Relaxed structures: Zr2TiNi4Sb4

One point defect at a time was put into Zr2TiNi4Sb4: Ti-on-Ni antisite; Zr vacancy; Ti-on-Zr antisite. The perfect cell has 33 atoms. Its lattice was held, and the atoms relaxed.

A neutral Ti-on-Ni antisite in Zr2TiNi4Sb4 (I-42m), 33-atom cell, spin-polarized, relaxed in r2SCAN:
33
Lattice="-3.0029 3.0029 -5.9548 3.0029 -3.0029 -5.9548 -6.0058 -12.0116 0" pbc="T T T"
Ni -4.639 -7.371 -10.368
Ni -1.456 -4.56 -10.35
Sb -3.058 -9.005 -9.012
Sb -3.007 -2.948 -9.012
Zr 0.068 -2.869 -8.991
Zr -6.064 -8.955 -8.9
Zr -3.058 -5.974 -8.878
Sb -0.058 0.058 -8.866
Ni -4.531 -10.437 -7.371
Ni -1.651 -7.567 -7.39
Ni -4.444 -4.355 -7.39
Ni -1.575 -1.475 -7.371
Sb -3.009 -11.97 -5.945
Ti -3.052 -8.965 -5.892
Sb -0.043 -8.96 -5.897
Sb -6.041 -8.885 -5.921
Sb -3.051 -5.963 -5.897
Ti -3.047 -2.954 -5.892
Sb -0.042 -2.997 -5.945
Sb -3.126 0.036 -5.921
Ti -0.173 0.173 -5.82
Ti -2.921 2.921 -5.847
Ni 1.469 -1.469 -4.497
Ni -4.449 -7.553 -4.396
Ni -1.638 -4.369 -4.413
Zr -6.14 -9.077 -3.036
Sb -0.035 0.035 -2.976
Zr -3.035 -5.951 -2.923
Zr -0.054 -2.945 -2.945
Sb -3.063 -8.957 -2.771
Sb -3.055 -2.942 -2.771
Ni -4.621 -10.53 -1.451
Ni -1.482 -1.385 -1.451

A neutral Ti-on-Ni antisite in Zr2TiNi4Sb4 (I-42m), 33-atom cell, spin-polarized, relaxed in PBEsol:
33
Lattice="-2.9819 2.9819 -5.9135 2.9819 -2.9819 -5.9135 -5.9637 -11.9274 0" pbc="T T T"
Ni -4.605 -7.323 -10.296
Ni -1.446 -4.523 -10.279
Sb -3.039 -8.945 -8.956
Sb -2.983 -2.925 -8.956
Zr 0.072 -2.843 -8.931
Zr -6.022 -8.895 -8.836
Zr -3.037 -5.931 -8.818
Sb -0.058 0.058 -8.806
Ni -4.504 -10.37 -7.316
Ni -1.638 -7.512 -7.339
Ni -4.416 -4.325 -7.339
Ni -1.558 -1.459 -7.316
Sb -2.984 -11.886 -5.904
Ti -3.036 -8.904 -5.852
Sb -0.044 -8.896 -5.857
Sb -6.003 -8.825 -5.879
Sb -3.031 -5.92 -5.857
Sb -0.041 -2.979 -5.904
Ti -3.024 -2.928 -5.852
Sb -3.103 0.039 -5.879
Ti -0.165 0.165 -5.784
Ti -2.906 2.906 -5.8
Ni 1.461 -1.461 -4.476
Ni -4.422 -7.499 -4.366
Ni -1.622 -4.34 -4.383
Zr -6.102 -9.018 -3.017
Sb -0.033 0.033 -2.964
Zr -3.014 -5.909 -2.905
Zr -0.051 -2.923 -2.923
Sb -3.044 -8.895 -2.741
Sb -3.033 -2.92 -2.741
Ni -4.591 -10.458 -1.435
Ni -1.47 -1.373 -1.435

A neutral Zr vacancy in Zr2TiNi4Sb4 (I-42m), 33-atom cell, relaxed in r2SCAN:
32
Lattice="-3.0029 3.0029 -5.9548 3.0029 -3.0029 -5.9548 -6.0058 -12.0116 0" pbc="T T T"
Ni -4.59 -7.426 -10.426
Ni -1.392 -4.59 -10.41
Sb -3.007 -9.088 -9.081
Sb -3.003 -3.003 -9.078
Zr -6.006 -9.009 -8.961
Zr -3.017 -6.034 -8.937
Zr 0.023 -2.98 -8.923
Sb -5.95 -11.997 -8.786
Ni -4.432 -10.415 -7.424
Ni -1.608 -7.613 -7.444
Ni -4.41 -4.427 -7.438
Ni -1.596 -1.579 -7.438
Ti -3.017 -14.973 -5.957
Sb -3.003 -12.012 -6.031
Ti -2.989 -9.051 -5.957
Sb -3.012 -6.02 -5.956
Sb -5.995 -2.998 -5.953
Ti -3.003 -3.003 -5.951
Sb -0.011 -3.008 -5.953
Sb -2.994 0.014 -5.956
Sb -6.006 -9.009 -5.908
Ni -4.418 -13.594 -4.471
Ni -7.587 -10.384 -4.481
Ni -4.425 -7.633 -4.481
Ni -1.611 -4.418 -4.455
Sb -6.001 -11.932 -3.126
Zr -3.026 -6.029 -2.968
Zr 0.014 -2.975 -2.983
Sb -3.059 -9.023 -2.831
Sb -3.003 -3.003 -2.809
Ni -4.576 -10.605 -1.469
Ni -1.395 -1.396 -1.489

A neutral Zr vacancy in Zr2TiNi4Sb4 (I-42m), 33-atom cell, relaxed in PBEsol:
32
Lattice="-2.9819 2.9819 -5.9135 2.9819 -2.9819 -5.9135 -5.9637 -11.9274 0" pbc="T T T"
Ni -4.555 -7.38 -10.353
Ni -1.385 -4.559 -10.341
Sb -2.986 -9.031 -9.025
Sb -2.982 -2.982 -9.026
Zr -5.964 -8.946 -8.891
Zr -2.996 -5.992 -8.878
Zr 0.021 -2.96 -8.865
Sb -5.904 -11.912 -8.715
Ni -4.404 -10.344 -7.368
Ni -1.595 -7.558 -7.394
Ni -4.383 -4.399 -7.389
Ni -1.581 -1.565 -7.389
Sb -2.982 -11.927 -5.991
Ti -2.997 -14.871 -5.913
Ti -2.966 -8.984 -5.913
Sb -5.964 -8.946 -5.854
Sb -2.989 -5.977 -5.917
Sb -5.954 -2.979 -5.914
Ti -2.982 -2.982 -5.914
Sb -0.01 -2.985 -5.914
Sb -2.975 0.013 -5.917
Ni -4.39 -13.493 -4.44
Ni -7.536 -10.315 -4.448
Ni -4.391 -7.576 -4.448
Ni -1.596 -4.387 -4.427
Sb -5.96 -11.842 -3.111
Zr -3.003 -5.985 -2.952
Zr 0.014 -2.954 -2.964
Sb -3.042 -8.961 -2.802
Sb -2.982 -2.982 -2.781
Ni -4.542 -10.529 -1.455
Ni -1.387 -1.388 -1.481

A neutral Ti-on-Zr antisite in Zr2TiNi4Sb4 (I-42m), 33-atom cell, relaxed in r2SCAN:
33
Lattice="-3.0029 3.0029 -5.9548 3.0029 -3.0029 -5.9548 -6.0058 -12.0116 0" pbc="T T T"
Ni -4.608 -7.419 -10.42
Ni -1.401 -4.598 -10.411
Sb -3.01 -9.046 -9.093
Sb -3.003 -3.003 -9.083
Zr -6.006 -9.009 -8.941
Zr -3.013 -6.017 -8.93
Zr 0.007 -2.998 -8.927
Sb -5.97 -12.009 -8.78
Ni -4.386 -10.447 -7.484
Ni -1.61 -7.612 -7.447
Ni -4.416 -4.416 -7.448
Ni -1.59 -1.59 -7.448
Sb -3.003 -12.012 -5.996
Ti -3.008 -9.021 -5.956
Sb -0.002 -9.008 -5.951
Ti -3.003 -3.003 -5.953
Sb 0.002 -3.003 -5.951
Sb -6.006 -9.009 -5.941
Sb -3.028 -6.022 -5.945
Sb -2.978 0.016 -5.945
Ni -4.401 -13.602 -4.466
Ni -1.602 -4.411 -4.456
Ni -7.558 -10.377 -4.427
Ni -4.454 -7.641 -4.427
Sb -5.999 -11.974 -3.138
Ti -6.006 -9.009 -2.98
Zr -3.01 -6.01 -2.972
Zr 0.01 -2.992 -2.976
Sb -3.038 -9.011 -2.825
Sb -3.003 -3.003 -2.812
Ni -4.623 -10.574 -1.529
Ni -1.393 -1.397 -1.492
Ti -6.001 -11.999 -0.001

A neutral Ti-on-Zr antisite in Zr2TiNi4Sb4 (I-42m), 33-atom cell, relaxed in PBEsol:
33
Lattice="-2.9819 2.9819 -5.9135 2.9819 -2.9819 -5.9135 -5.9637 -11.9274 0" pbc="T T T"
Ni -4.573 -7.369 -10.349
Ni -1.393 -4.564 -10.341
Sb -2.989 -8.982 -9.039
Sb -2.982 -2.982 -9.03
Zr -5.964 -8.946 -8.877
Zr -2.992 -5.974 -8.869
Zr 0.007 -2.978 -8.866
Sb -5.929 -11.925 -8.71
Ni -4.358 -10.371 -7.428
Ni -1.597 -7.556 -7.395
Ni -4.387 -4.387 -7.396
Ni -1.577 -1.577 -7.396
Sb -2.982 -11.927 -5.954
Ti -2.987 -8.956 -5.914
Sb -5.964 -8.946 -5.9
Sb -0.002 -8.945 -5.91
Sb -3.007 -5.979 -5.904
Ti -2.982 -2.982 -5.912
Sb 0.002 -2.983 -5.91
Sb -2.956 0.016 -5.904
Ni -4.373 -13.504 -4.435
Ni -7.507 -10.307 -4.399
Ni -4.42 -7.584 -4.399
Ni -1.589 -4.382 -4.427
Sb -5.957 -11.891 -3.125
Ti -5.964 -8.946 -2.959
Zr -2.989 -5.968 -2.953
Zr 0.01 -2.971 -2.956
Sb -3.016 -8.948 -2.796
Sb -2.982 -2.982 -2.783
Ni -4.587 -10.502 -1.515
Ni -1.385 -1.39 -1.482
Ti -5.958 -11.917 -0.001
